Computed properties of Cd2Hg2ZnSe5 (Imm2)

Cd2Hg2ZnSe5 was modelled from Cd2Hg2ZnS5 (Imm2; itself made from CdS by substitution) by replacing S by Se.

How was it computed?
PBEsol: plane-wave DFT (Quantum ESPRESSO), gave the structure
r2SCAN0: hybrid DFT (VASP), at the PBEsol geometry
PET-OMat-S: machine-learned potential, relaxed for itself

Computing times, on virtual CPUs of a shared server
Method | k-points | One run
PBEsol (Quantum ESPRESSO) | 6×6×6 | 2.9 min on 8 CPUs
SCAN (VASP) | 6×6×6 | not given
r2SCAN0 (VASP) | 3×3×3 | not given
PET-OMat-S | n/a | under 1 s on 1 CPU
One run is the wall time to compute the 10-atom cell from scratch, at fixed geometry with those k-points, plus any analysis of its bands, orbitals and charges, which differs between methods.

Spin-orbit coupling is left out of the properties listed below, though the crystal holds Hg.

Where are the atoms?
The crystal is orthorhombic (Imm2). Its primitive cell in POSCAR format:
Cd2Hg2ZnSe5
1.0
0 -4.2465 0
-4.2432 0 0
2.1216 -2.1232 -15.1053
Se Zn Cd Hg
5 1 2 2
Direct
0.6544 0.8456 0.6913
0.2573 0.2427 0.4854
0.842 0.658 0.316
0.4469 0.0531 0.1062
0.0496 0.4504 0.9009
0.7997 0.2003 0.4006
0.9982 0.0018 0.0037
0.2056 0.7944 0.5888
0.6019 0.3981 0.7962
0.3944 0.6056 0.2112

Zn has 4 Se at 2.48 Å; Cd has 4 Se at 2.63 Å; Hg has 4 Se at 2.65 Å.

What does the calculation predict?
Property | Method and value
Band gap (eV) | PBEsol gives 0.00, r2SCAN0 gives 1.72
Formation energy (eV/atom) | PBEsol gives −0.419, PET-OMat-S gives −0.456
Volume per atom (Å³) | PBEsol gives 27.22, PET-OMat-S gives 28.92
Bulk modulus (GPa) | PET-OMat-S gives 45
Shear modulus (GPa) | PET-OMat-S gives 16
Debye temperature from elasticity (K) | PET-OMat-S gives 177

It has no band gap in PBEsol.

What is known of its stability?
At 0 K, local-orbital LDA in the program SIESTA finds no imaginary vibration at the zone centre.